Relaxed structures: Cd2SeTe

Films of Cd2SeTe with (11-20) faces were cut to different thicknesses. Each has the bulk's composition, and bare surfaces. The in-plane lattice was held at the bulk's, and all atoms relaxed.

The (11-20) surface of Cd2SeTe (P3m1), 4.4 Å film, relaxed in LDA (Quantum ESPRESSO):
8
Lattice="7.2032 0 0 0 7.6121 0 0 0 15.199" pbc="T T F"
Te 1.023 3.867 6.119
Se 4.64 6.285 6.425
Cd 3.506 4.129 7.221
Cd 7.026 6.018 7.305
Cd 7.026 2.212 7.894
Cd 3.506 0.323 7.978
Se 4.64 2.479 8.774
Te 1.023 0.061 9.08

The (11-20) surface of Cd2SeTe (P3m1), 6.6 Å film, relaxed in LDA (Quantum ESPRESSO):
12
Lattice="7.2032 0 0 0 7.6121 0 0 0 17.398" pbc="T T F"
Te 0.942 3.593 6.224
Se 4.541 6.461 6.449
Cd 6.974 5.924 6.948
Cd 3.46 4.229 7.028
Te 1.025 0.034 8.699
Se 4.6 2.564 8.699
Cd 0.057 2.683 8.699
Cd 3.865 7.59 8.699
Cd 3.46 4.229 10.37
Cd 6.974 5.924 10.45
Se 4.541 6.461 10.949
Te 0.942 3.593 11.174

The (11-20) surface of Cd2SeTe (P3m1), 8.8 Å film, relaxed in LDA (Quantum ESPRESSO):
16
Lattice="7.2032 0 0 0 7.6121 0 0 0 19.5969" pbc="T T F"
Te 0.941 3.666 6.103
Se 4.529 6.401 6.508
Cd 3.396 4.204 7.138
Cd 6.953 5.895 7.081
Cd 0 2.627 8.473
Cd 3.803 0.004 8.663
Se 4.579 2.544 8.734
Te 0.986 0.033 8.791
Te 0.986 3.839 10.806
Cd 3.803 3.81 10.933
Se 4.579 6.35 10.863
Cd 0 6.433 11.124
Cd 3.396 0.398 12.459
Cd 6.953 2.089 12.516
Se 4.529 2.595 13.089
Te 0.941 7.472 13.494

The (11-20) surface of Cd2SeTe (P3m1), 11.0 Å film, relaxed in LDA (Quantum ESPRESSO):
20
Lattice="7.2032 0 0 0 7.6121 0 0 0 21.7959" pbc="T T F"
Te 0.919 3.614 6.147
Se 4.484 6.407 6.528
Cd 6.918 5.876 6.995
Cd 3.371 4.205 7.156
Te 0.988 0.042 8.641
Cd 7.185 2.637 8.556
Cd 3.795 7.608 8.716
Se 4.562 2.541 8.755
Te 0.969 3.801 10.898
Cd 3.778 3.841 10.898
Cd 0.002 6.406 10.898
Se 4.579 6.362 10.898
Se 4.562 2.541 13.041
Cd 3.795 7.608 13.08
Te 0.988 0.042 13.155
Cd 7.185 2.637 13.24
Cd 3.371 4.205 14.64
Cd 6.918 5.876 14.801
Se 4.484 6.407 15.268
Te 0.919 3.614 15.649
